Relaxed structures: GaAlP2

Biaxial strain was applied to GaAlP2 in the (100) plane. Positive strain is tensile. Indices refer to the conventional cell of the ordered crystal (P-4m2). On the cubic axes of the simpler crystal in which Al and Ga aren't told apart, (100) is of the type {110}. The atoms and the rest of the lattice relaxed, so that the only stress is the imposed one.

GaAlP2 (P-4m2), -0.8% biaxial strain in the (100) plane, relaxed in PBEsol (VASP):
{"group": "Pmm2", "cell": {"a": 3.828, "b": 3.878, "c": 5.406}, "sites": [["Al", "1d", 0.5, 0.5, 0.501], ["Ga", "1a", 0, 0, 0.001], ["P", "1b", 0, 0.5, 0.2486], ["P", "1c", 0.5, 0, 0.7494]]}

GaAlP2 (P-4m2), -1.6% biaxial strain in the (100) plane, relaxed in PBEsol (VASP):
{"group": "Pmm2", "cell": {"a": 3.797, "b": 3.899, "c": 5.363}, "sites": [["Al", "1d", 0.5, 0.5, 0.5022], ["Ga", "1a", 0, 0, 0.0021], ["P", "1b", 0, 0.5, 0.2475], ["P", "1c", 0.5, 0, 0.7482]]}

GaAlP2 (P-4m2), -2.4% biaxial strain in the (100) plane, relaxed in PBEsol (VASP):
{"group": "Pmm2", "cell": {"a": 3.766, "b": 3.921, "c": 5.319}, "sites": [["Al", "1d", 0.5, 0.5, 0.5035], ["Ga", "1a", 0, 0, 0.0032], ["P", "1b", 0, 0.5, 0.2464], ["P", "1c", 0.5, 0, 0.7469]]}

GaAlP2 (P-4m2), -2.4% biaxial strain in the (100) plane, other dimensions held, relaxed in PBEsol (VASP):
{"group": "Pmm2", "cell": {"a": 3.766, "b": 3.859, "c": 5.319}, "sites": [["Al", "1d", 0.5, 0.5, 0.5021], ["Ga", "1a", 0, 0, 0.002], ["P", "1b", 0, 0.5, 0.2475], ["P", "1c", 0.5, 0, 0.7484]]}
